Crystal record: SnCd2ZnO4 (Imma)

SnCd2ZnO4 was derived from MgCd2ZnO4 (Imma) by replacing Mg by Sn.

Our DFT code relaxed the cell in r2SCAN, with our DFT code's soft PAW datasets, plane waves to 500 eV, Gaussian smearing of 0.1 eV. That geometry also served for the hybrid HISS+SOC (our DFT code). A copy was also relaxed with the hybrid HSE06 (our DFT code) and PBEsol (our DFT code).

Computing times, on virtual CPUs of a shared AMD EPYC server
Method | k-points | One run
r2SCAN (our DFT code) | 7×7×7 | 2.2 min on 1 CPU
r2SCAN (VASP) | 7×7×7 | not given
PBEsol (our DFT code) | 7×7×7 | 84 s on 1 CPU
r2SCAN+rVV10 (our DFT code) | 7×7×7 | 78 s on 1 CPU
HISS+SOC (our DFT code) | 4×4×4 | 6.2 min on 12 CPUs
HSE06 (our DFT code) | 7×7×7 | 94 s on 16 CPUs
One run is the wall time to compute the 16-atom cell from scratch, at fixed geometry with those k-points, plus any analysis of its bands, orbitals and charges, which differs between methods.

A machine-learned potential finds that this structure, once disturbed, distorts and gains at least 119 meV per atom. HISS is a doubly range-separated hybrid on PBE, with exact exchange only at middle range. The density of states is a broadened average over interpolated bands, and can be 20% or more from the value at the Fermi level itself.

Property | Method and value
Band gap (eV) | r2SCAN gives 0.07, HSE06 gives 0.56, PBEsol gives 0.00, HISS+SOC gives 0.92
Formation energy (eV/atom) | r2SCAN gives −1.110, HSE06 gives −0.936, PBEsol gives −1.019
Volume per atom (Å³) | r2SCAN gives 13.36, HSE06 gives 13.43, PBEsol gives 13.22
Density of states within 0.4 eV of E_F (states/eV per atom) | PBEsol gives 0.06
Highest phonon at Γ (cm⁻¹) | PBEsol gives 446

At 0 K, PBEsol finds it unstable, with imaginary vibration at the zone centre (down to 103i cm⁻¹).

The crystal is orthorhombic, Imma (No. 74), with a = 6.766 Å, b = 6.778 Å, c = 9.325 Å. Its sites are O 8h (0, 0.011, 0.292), 8i (0.232, 1/4, 0.005); Sn 4d (1/4, 1/4, 3/4); Zn 4b (0, 0, 1/2); Cd 4a (0, 0, 0), 4c (1/4, 1/4, 1/4).